Relaxed structures: Ba3PbSn2O9

In Ba3PbSn2O9, every Ba atom was replaced by Ca or Sr. Each began in the structure of Ba3PbSn2O9, and the atoms and the lattice relaxed within its symmetry.

Ba3PbSn2O9 (P-3m1), relaxed in HSE06 (VASP):
{"group": "P-3m1", "cell": {"a": 5.899, "c": 7.229}, "sites": [["Ba", "1a", 0, 0, 0], ["Ba", "2d", "1/3", "2/3", 0.3342], ["O", "3e", 0, 0.5, 0], ["O", "6i", 0.1702, 0.3404, 0.6721], ["Pb", "1b", 0, 0, 0.5], ["Sn", "2d", "1/3", "2/3", 0.8385]]}

Ba3PbSn2O9 (P-3m1), relaxed in PBEsol (VASP):
{"group": "P-3m1", "cell": {"a": 5.905, "c": 7.238}, "sites": [["Ba", "1a", 0, 0, 0], ["Ba", "2d", "1/3", "2/3", 0.3347], ["O", "3e", 0, 0.5, 0], ["O", "6i", 0.1705, 0.3411, 0.6725], ["Pb", "1b", 0, 0, 0.5], ["Sn", "2d", "1/3", "2/3", 0.8391]]}

Ca3PbSn2O9 (P-3m1), unstable to distortion according to a learned potential, relaxed in PBEsol (VASP):
{"group": "P-3m1", "cell": {"a": 5.727, "c": 7.283}, "sites": [["Ca", "1a", 0, 0, 0], ["Ca", "2d", "1/3", "2/3", 0.2565], ["O", "3e", 0, 0.5, 0], ["O", "6i", 0.1588, 0.3176, 0.6937], ["Pb", "1b", 0, 0, 0.5], ["Sn", "2d", "1/3", "2/3", 0.8265]]}

Ca3PbSn2O9 (P-3m1), unstable to distortion according to a learned potential, relaxed in r2SCAN (VASP):
{"group": "P-3m1", "cell": {"a": 5.734, "c": 7.237}, "sites": [["Ca", "1a", 0, 0, 0], ["Ca", "2d", "1/3", "2/3", 0.2711], ["O", "3e", 0, 0.5, 0], ["O", "6i", 0.1617, 0.3233, 0.6887], ["Pb", "1b", 0, 0, 0.5], ["Sn", "2d", "1/3", "2/3", 0.8297]]}

Sr3PbSn2O9 (P-3m1), unstable to distortion according to a learned potential, relaxed in PBEsol (VASP):
{"group": "P-3m1", "cell": {"a": 5.822, "c": 7.137}, "sites": [["O", "3e", 0, 0.5, 0], ["O", "6i", 0.1701, 0.3402, 0.6726], ["Pb", "1b", 0, 0, 0.5], ["Sn", "2d", "1/3", "2/3", 0.839], ["Sr", "1a", 0, 0, 0], ["Sr", "2d", "1/3", "2/3", 0.3339]]}

Sr3PbSn2O9 (P-3m1), held on the lattice of Ba3PbSn2O9, relaxed in HSE06 (VASP):
{"group": "P-3m1", "cell": {"a": 5.898, "c": 7.229}, "sites": [["O", "3e", 0, 0.5, 0], ["O", "6i", 0.1698, 0.3396, 0.6726], ["Pb", "1b", 0, 0, 0.5], ["Sn", "2d", "1/3", "2/3", 0.8382], ["Sr", "1a", 0, 0, 0], ["Sr", "2d", "1/3", "2/3", 0.3319]]}

Sr3PbSn2O9 (P-3m1), held on the lattice of Ba3PbSn2O9, relaxed in PBEsol (VASP):
{"group": "P-3m1", "cell": {"a": 5.905, "c": 7.238}, "sites": [["O", "3e", 0, 0.5, 0], ["O", "6i", 0.1701, 0.3403, 0.673], ["Pb", "1b", 0, 0, 0.5], ["Sn", "2d", "1/3", "2/3", 0.8389], ["Sr", "1a", 0, 0, 0], ["Sr", "2d", "1/3", "2/3", 0.3331]]}

Sr3PbSn2O9 (P-3m1), held on the lattice of Ba3PbSn2O9, relaxed in r2SCAN (VASP):
{"group": "P-3m1", "cell": {"a": 5.92, "c": 7.256}, "sites": [["O", "3e", 0, 0.5, 0], ["O", "6i", 0.1703, 0.3406, 0.6731], ["Pb", "1b", 0, 0, 0.5], ["Sn", "2d", "1/3", "2/3", 0.839], ["Sr", "1a", 0, 0, 0], ["Sr", "2d", "1/3", "2/3", 0.3331]]}
